Crystal record: Cu2CoSn (F-43m)

Cu2CoSn was modelled from Au2AgSn (P4/mmm) by replacing Ag by Co, then relaxing it anew from a structure of space group F-43m, then replacing Au by Cu.

Method
r2SCAN: meta-GGA DFT (our DFT code), gave the structure
PBEsol: plane-wave DFT (Quantum ESPRESSO), relaxed for itself
SevenNet-0: machine-learned potential, relaxed for itself
BEEF-vdW: plane-wave DFT (VASP), relaxed for itself

Computing times, on virtual CPUs of a shared AMD EPYC server
Method | k-points | One run
r2SCAN (our DFT code) | 9×9×9 | 21 s on 1 CPU
r2SCAN (GPAW) | 9×9×9 | not given
PBEsol (Quantum ESPRESSO) | 9×9×9 | not given
BEEF-vdW (VASP) | 9×9×9 | not given
SCAN (VASP) | 9×9×9 | not given
HSE06 (our DFT code) | 7×7×7 | 34 s on 2 CPUs
HISS (our DFT code) | 7×7×7 | 35 s on 2 CPUs
SevenNet-0 | n/a | under 1 s on 1 CPU
PBEsol+DMFT (w2dynamics) | 18×18×18 | not given
One run is the wall time to compute the 4-atom cell from scratch, at fixed geometry with those k-points, plus any analysis of its bands, orbitals and charges, which differs between methods. DMFT's k-points and times are for primitive cells, which can have fewer atoms, and one run covers its bands and all the iterations of its loop.

The properties listed below are for a state with no moment on Co. The Fermi velocity is from interpolated bands, which at times puts it 10 to 20% too low. BEEF-vdW is a GGA with nonlocal correlation for dispersion forces, fitted with surface chemistry in mind. The density of states is a broadened average over interpolated bands, and can be 20% or more from the value at the Fermi level itself. A review of the runs doubts the formation energy from HSE06 (our DFT code), HISS (our DFT code), SCAN (VASP) and r2SCAN (our DFT code), as a missing or small moment may come from starting with too little spin, or none.

Structure
Cubic, F-43m (No. 216), with a = 5.968 Å
Co 4b (0, 0, 1/2)
Sn 4d (1/4, 1/4, 3/4)
Cu 4a (0, 0, 0), 4c (1/4, 1/4, 1/4)

Properties
Property | r2SCAN | PBEsol | SevenNet-0 | BEEF-vdW
Formation energy (eV/atom) | 0.187 | 0.077 | 0.072 | 0.100
Volume per atom (Å³) | 13.29 | 13.14 | 13.77 | 14.04
Density of states at E_F (states/eV per atom) | 0.66 | 0.68 | n/a | 0.73
Mean Fermi velocity (10⁵ m/s) | 4.9 | 4.7 | n/a | 4.5

It has no band gap in r2SCAN, and the states at the Fermi level are mainly Co d. Dynamical mean-field theory (PBEsol+DMFT in w2dynamics; U = 7.3 eV and J = 0.88 eV on Co d) describes the paramagnet at 600 K. Such results depend on U and J. The paramagnet is a Fermi liquid. It has a mass enhancement of 1.5 and no large unscreened d moment.

Stability
At 0 K, SevenNet-0 finds it unstable against strain. In r2SCAN it is unstable against its elements.